Relaxed structures: CoPd3Si4

In CoPd3Si4, one Si atom in 16 (site 4 of 4) was replaced by Ga, As or Bi. All runs used one cell of 32 atoms, in which the atoms and the lattice relaxed.

CoPd3Si4 (Pm), relaxed in r2SCAN:
{"group": "Pm", "cell": {"a": 5.468, "b": 3.376, "c": 6.023, "beta": 90.32}, "sites": [["Co", "1a", 0.0048, 0, 0.8055], ["Pd", "1a", 0.507, 0, 0.6921], ["Pd", "1b", 0.5002, 0.5, 0.3042], ["Pd", "1b", 0.9962, 0.5, 0.1888], ["Si", "1a", 0.1659, 0, 0.4438], ["Si", "1a", 0.6882, 0, 0.0624], ["Si", "1b", 0.2979, 0.5, 0.9123], ["Si", "1b", 0.8398, 0.5, 0.5909]]}

CoPd3Si4 (Pm), relaxed in PBEsol:
{"group": "Pm", "cell": {"a": 5.456, "b": 3.354, "c": 5.991, "beta": 90.32}, "sites": [["Co", "1a", 0.006, 0, 0.8066], ["Pd", "1a", 0.509, 0, 0.6907], ["Pd", "1b", 0.4985, 0.5, 0.3057], ["Pd", "1b", 0.9949, 0.5, 0.1882], ["Si", "1a", 0.1677, 0, 0.4423], ["Si", "1a", 0.6876, 0, 0.063], ["Si", "1b", 0.2978, 0.5, 0.9116], ["Si", "1b", 0.8384, 0.5, 0.5919]]}

Ga substituting for Si (site 4 of 4) in CoPd3Si4 (Pm), 1 in 16, relaxed in r2SCAN:
32
Lattice="-5.5116 0 -6.0901 5.521 0 -6.0988 5.5163 -6.6344 -0.0043" pbc="T T T"
Pd 2.788 -4.976 -10.371
Pd 2.762 -1.657 -10.331
Si 0.948 -3.322 -9.462
Si 0.929 -0.007 -9.477
Si -0.933 -1.677 -8.663
Si 4.681 -4.976 -8.526
Pd 2.817 -6.569 -7.967
Pd 8.289 -6.616 -7.972
Pd 2.817 -3.382 -7.967
Co 5.545 -3.18 -7.298
Co 0.028 -0.138 -7.294
Co 0.079 -3.115 -7.24
Si 1.473 -4.976 -6.699
Si 7.055 -4.976 -6.692
Si 1.731 -1.66 -6.568
Si 3.814 -0.015 -5.752
Si 3.811 -6.623 -5.735
Si -1.703 -3.302 -5.748
Si 3.811 -3.328 -5.735
Pd -0.024 -4.976 -4.909
Pd 5.524 -4.976 -4.949
Pd 5.508 -1.678 -4.927
Pd -0.009 -1.639 -4.922
Pd 2.738 -4.976 -4.304
Pd 2.758 -1.661 -4.237
Si 6.46 -6.63 -3.372
Si 0.924 -3.31 -3.383
Si -0.938 -1.64 -2.568
Ga 4.636 -4.976 -2.432
Pd 2.768 -3.335 -1.873
Co 0.074 -0.203 -1.146
Si 1.726 -1.657 -0.473

Ga substituting for Si (site 4 of 4) in CoPd3Si4 (Pm), 1 in 16, relaxed in PBEsol:
32
Lattice="-5.5049 0 -6.0608 5.516 0 -6.0711 5.5104 -6.5836 -0.0051" pbc="T T T"
Pd 2.777 -4.938 -10.313
Pd 2.752 -1.646 -10.277
Si 0.955 -3.3 -9.423
Si 0.935 -0.006 -9.44
Si -0.94 -1.665 -8.618
Si 4.67 -4.938 -8.488
Pd 8.288 -6.567 -7.946
Pd 2.823 -6.523 -7.939
Pd 2.823 -3.352 -7.939
Co 5.545 -3.155 -7.258
Co 0.034 -0.137 -7.253
Co 0.084 -3.095 -7.202
Si 1.499 -4.938 -6.652
Si 7.062 -4.938 -6.655
Si 1.728 -1.645 -6.537
Si 3.805 -6.571 -5.708
Si -1.701 -3.278 -5.721
Si 3.805 -3.304 -5.708
Si 3.81 -0.013 -5.726
Pd -0.033 -4.938 -4.898
Pd 5.51 -4.938 -4.937
Pd 5.496 -1.667 -4.906
Pd -0.015 -1.625 -4.901
Pd 2.722 -4.938 -4.271
Pd 2.746 -1.646 -4.211
Si 6.46 -6.576 -3.362
Si 0.929 -3.285 -3.374
Si -0.946 -1.627 -2.552
Ga 4.631 -4.938 -2.423
Pd 2.772 -3.308 -1.874
Co 0.078 -0.197 -1.136
Si 1.722 -1.647 -0.472

As substituting for Si (site 4 of 4) in CoPd3Si4 (Pm), 1 in 16, relaxed in r2SCAN:
32
Lattice="-5.4725 0 -6.0105 5.4987 0 -6.0342 5.4856 -6.7932 -0.0119" pbc="T T T"
Pd 2.763 -5.095 -10.22
Pd 2.769 -1.691 -10.222
Si 0.967 -3.369 -9.389
Si 0.917 -0.009 -9.389
Si 4.619 -5.095 -8.523
Si -0.85 -1.679 -8.465
Si 4.636 -1.718 -8.477
Pd 2.8 -3.397 -7.881
Pd 2.767 -0.06 -7.866
Pd -2.685 0.001 -7.87
Co 5.523 -6.747 -7.214
Co 0.05 -3.372 -7.172
Co 5.523 -3.443 -7.214
Si 7.156 -5.095 -6.569
Si 1.623 -1.709 -6.559
Si 1.67 -5.095 -6.532
Si 3.79 -6.782 -5.662
Si 3.79 -3.408 -5.662
Si -1.69 -3.385 -5.627
Si 3.795 -0.012 -5.639
Pd -0.017 -5.095 -4.894
Pd 5.493 -5.095 -4.912
Pd -0.015 -1.664 -4.883
Pd 5.471 -1.732 -4.895
Pd 2.733 -5.095 -4.224
Pd 2.756 -1.706 -4.2
Si 0.904 -3.388 -3.366
Si 0.954 -0.028 -3.366
As 4.607 -5.095 -2.455
Pd 2.754 -3.337 -1.843
Co 0.037 -0.024 -1.15
Si 1.61 -1.687 -0.537

As substituting for Si (site 4 of 4) in CoPd3Si4 (Pm), 1 in 16, relaxed in PBEsol:
32
Lattice="-5.4549 0 -5.9725 5.4833 0 -5.9982 5.4691 -6.7554 -0.0128" pbc="T T T"
Pd 2.746 -5.067 -10.147
Pd 2.753 -1.68 -10.15
Si 0.973 -3.351 -9.342
Si 0.926 -0.006 -9.341
Si 4.6 -5.067 -8.46
Si -0.854 -1.67 -8.41
Si 4.615 -1.707 -8.423
Pd 2.804 -6.754 -7.841
Pd 2.804 -3.379 -7.841
Pd 2.775 -0.053 -7.83
Co 5.516 -6.717 -7.163
Co 5.516 -3.416 -7.163
Co 0.057 -3.351 -7.123
Si 1.66 -5.067 -6.503
Si 7.132 -5.067 -6.539
Si 1.625 -1.697 -6.523
Si 3.777 -6.744 -5.622
Si -1.69 -3.367 -5.588
Si 3.777 -3.389 -5.622
Si 3.779 -0.011 -5.601
Pd -0.025 -5.067 -4.869
Pd 5.469 -5.067 -4.885
Pd -0.022 -1.66 -4.859
Pd 5.448 -1.718 -4.872
Pd 2.717 -5.067 -4.179
Pd 2.739 -1.697 -4.164
Si 0.911 -3.372 -3.355
Si 0.959 -0.027 -3.357
As 4.591 -5.067 -2.431
Pd 2.761 -3.325 -1.845
Co 0.043 -0.027 -1.138
Si 1.611 -1.681 -0.538

Bi substituting for Si (site 4 of 4) in CoPd3Si4 (Pm), 1 in 16, relaxed in r2SCAN:
32
Lattice="-5.5389 0 -6.064 5.5476 0 -6.0718 5.5433 -6.8379 -0.0039" pbc="T T T"
Pd 2.806 -5.128 -10.317
Pd 2.787 -1.68 -10.291
Si 1.045 -3.362 -9.491
Si 0.878 -0.014 -9.464
Si -0.886 -1.704 -8.563
Si 4.657 -1.715 -8.567
Si 4.664 -5.128 -8.534
Pd 2.834 -6.825 -7.936
Pd 2.834 -3.431 -7.936
Pd 2.699 -0.138 -7.901
Co 5.553 -3.395 -7.279
Co 0.01 -0.024 -7.275
Co 0.092 -3.245 -7.159
Si 7.181 -5.128 -6.676
Si 1.61 -5.128 -6.624
Si 1.689 -1.755 -6.521
Si 3.844 -6.812 -5.711
Si -1.7 -3.378 -5.67
Si 3.844 -3.445 -5.711
Si 3.843 -0.041 -5.674
Pd 5.58 -5.128 -4.998
Pd -0.037 -5.128 -4.919
Pd 5.518 -1.763 -4.904
Pd -0.025 -1.656 -4.901
Pd 2.678 -5.128 -4.363
Pd 2.783 -1.739 -4.223
Si 0.873 -3.405 -3.396
Si 1.041 -0.057 -3.423
Bi 4.583 -5.128 -2.426
Pd 2.695 -3.281 -1.833
Co 0.088 -0.173 -1.091
Si 1.685 -1.664 -0.453

Bi substituting for Si (site 4 of 4) in CoPd3Si4 (Pm), 1 in 16, relaxed in PBEsol:
32
Lattice="-5.5273 0 -6.0298 5.5372 0 -6.0385 5.5323 -6.7846 -0.0044" pbc="T T T"
Pd 2.795 -5.088 -10.247
Pd 2.774 -1.663 -10.226
Si 1.054 -3.34 -9.448
Si 0.884 -0.011 -9.423
Si 4.651 -5.088 -8.47
Si -0.897 -1.695 -8.518
Si 4.636 -1.697 -8.523
Pd 2.841 -6.773 -7.898
Pd 2.841 -3.404 -7.898
Pd 2.703 -0.133 -7.871
Co 5.553 -3.347 -7.229
Co 0.02 -0.045 -7.225
Co 0.099 -3.211 -7.115
Si 7.161 -5.088 -6.653
Si 1.608 -5.088 -6.589
Si 1.693 -1.734 -6.483
Si 3.834 -6.754 -5.674
Si 3.834 -3.423 -5.674
Si -1.703 -3.353 -5.638
Si 3.829 -0.039 -5.643
Pd 5.568 -5.088 -4.974
Pd -0.048 -5.088 -4.901
Pd 5.499 -1.75 -4.88
Pd -0.034 -1.642 -4.876
Pd 2.657 -5.088 -4.309
Pd 2.769 -1.73 -4.192
Si 0.879 -3.381 -3.389
Si 1.049 -0.052 -3.414
Bi 4.584 -5.088 -2.405
Pd 2.698 -3.26 -1.837
Co 0.094 -0.182 -1.081
Si 1.688 -1.658 -0.449
